Relaxed structures: WIr3

The outermost plane of Ir on both faces of a (100) film of WIr3 was replaced by Co, Ni or Rh. The film has 16 atoms in its cell. They relaxed, at the in-plane lattice that an earlier step gave it.

A (100) film of WIr3, about 9 Å thick ({0001} on the underlying hexagonal axes), relaxed in PBEsol:
16
Lattice="5.5011 0 0 0 4.7888 0 0 0 19.5287" pbc="T T F"
Ir 0 0.737 6.498
Ir 1.335 3.227 6.545
Ir 4.166 3.227 6.545
W 2.751 0.776 6.6
Ir 2.751 3.971 8.643
Ir 1.349 1.579 8.69
Ir 4.153 1.579 8.69
W 0 3.979 8.653
Ir 1.402 3.21 10.839
Ir 4.099 3.21 10.839
Ir 0 0.818 10.886
W 2.751 0.81 10.876
W 0 4.013 12.929
Ir 1.415 1.562 12.984
Ir 4.086 1.562 12.984
Ir 2.751 4.051 13.031

A (100) film of WIr3, about 9 Å thick ({0001} on the underlying hexagonal axes), with Co for the outermost Ir, spin-polarized, relaxed in PBEsol:
16
Lattice="5.5011 0 0 0 4.7888 0 0 0 19.5337" pbc="T T F"
Co 0 0.725 6.676
W 2.751 0.763 6.689
Co 1.328 3.252 6.685
Co 4.173 3.252 6.685
W 0 3.984 8.646
Ir 1.356 1.588 8.666
Ir 4.145 1.588 8.666
Ir 2.751 3.986 8.658
Ir 0 0.803 10.876
W 2.751 0.805 10.888
Ir 1.394 3.201 10.868
Ir 4.107 3.201 10.868
Co 1.422 1.536 12.849
Co 4.079 1.536 12.849
W 0 4.026 12.845
Co 2.751 4.064 12.858

A (100) film of WIr3, about 9 Å thick ({0001} on the underlying hexagonal axes), with Ni for the outermost Ir, relaxed in PBEsol:
16
Lattice="5.5011 0 0 0 4.7888 0 0 0 19.5337" pbc="T T F"
Ni 0 0.647 6.675
W 2.751 0.772 6.719
Ni 1.397 3.266 6.673
Ni 4.104 3.266 6.673
Ir 1.347 1.599 8.667
Ir 4.154 1.599 8.667
W 0 3.969 8.661
Ir 2.751 3.99 8.699
Ir 0 0.799 10.834
W 2.751 0.82 10.872
Ir 1.403 3.189 10.866
Ir 4.098 3.189 10.866
W 0 4.017 12.815
Ni 1.353 1.523 12.86
Ni 4.148 1.523 12.86
Ni 2.751 4.141 12.858

A (100) film of WIr3, about 9 Å thick ({0001} on the underlying hexagonal axes), with Rh for the outermost Ir, relaxed in PBEsol:
16
Lattice="5.5011 0 0 0 4.7888 0 0 0 19.5337" pbc="T T F"
Rh 0 0.743 6.513
Rh 1.361 3.226 6.558
Rh 4.14 3.226 6.558
W 2.751 0.799 6.651
W 0 3.977 8.642
Ir 1.349 1.581 8.696
Ir 4.152 1.581 8.696
Ir 2.751 3.978 8.651
Ir 1.401 3.208 10.837
Ir 4.1 3.208 10.837
Ir 0 0.811 10.883
W 2.751 0.812 10.892
W 0 3.99 12.882
Rh 1.39 1.563 12.976
Rh 4.111 1.563 12.976
Rh 2.751 4.046 13.021
